Relaxed structures: CrCl3

In CrCl3, every Cr atom was replaced by Ti, Mn or Fe. Each began in the structure of CrCl3, and the atoms and the lattice relaxed within its symmetry.

FeCl3 (R-3), spin-polarized, not the ground state, relaxed in r2SCAN+rVV10 (VASP):
{"group": "R-3", "cell": {"a": 6.033, "c": 17.29}, "sites": [["Cl", "18f", 0.0006, 0.355, 0.9211], ["Fe", "6c", 0, 0, 0.3336]]}

FeCl3 (R-3), spin-polarized, not the ground state, relaxed in rev-vdW-DF2 (VASP):
{"group": "R-3", "cell": {"a": 6.042, "c": 17.234}, "sites": [["Cl", "18f", 0.0005, 0.6472, 0.9205], ["Fe", "6c", 0, 0, 0.3336]]}

TiCl3 (R-3), held on the lattice of CrCl3, spin-polarized, relaxed in r2SCAN+rVV10 (VASP):
{"group": "R-3", "cell": {"a": 5.951, "c": 17.166}, "sites": [["Cl", "18f", 0.0004, 0.3406, 0.9187], ["Ti", "6c", 0, 0, 0.3334]]}

TiCl3 (R-3), held on the lattice of CrCl3, spin-polarized, relaxed in rev-vdW-DF2 (VASP):
{"group": "R-3", "cell": {"a": 5.948, "c": 17.098}, "sites": [["Cl", "18f", 0.0004, 0.6605, 0.9183], ["Ti", "6c", 0, 0, 0.3334]]}
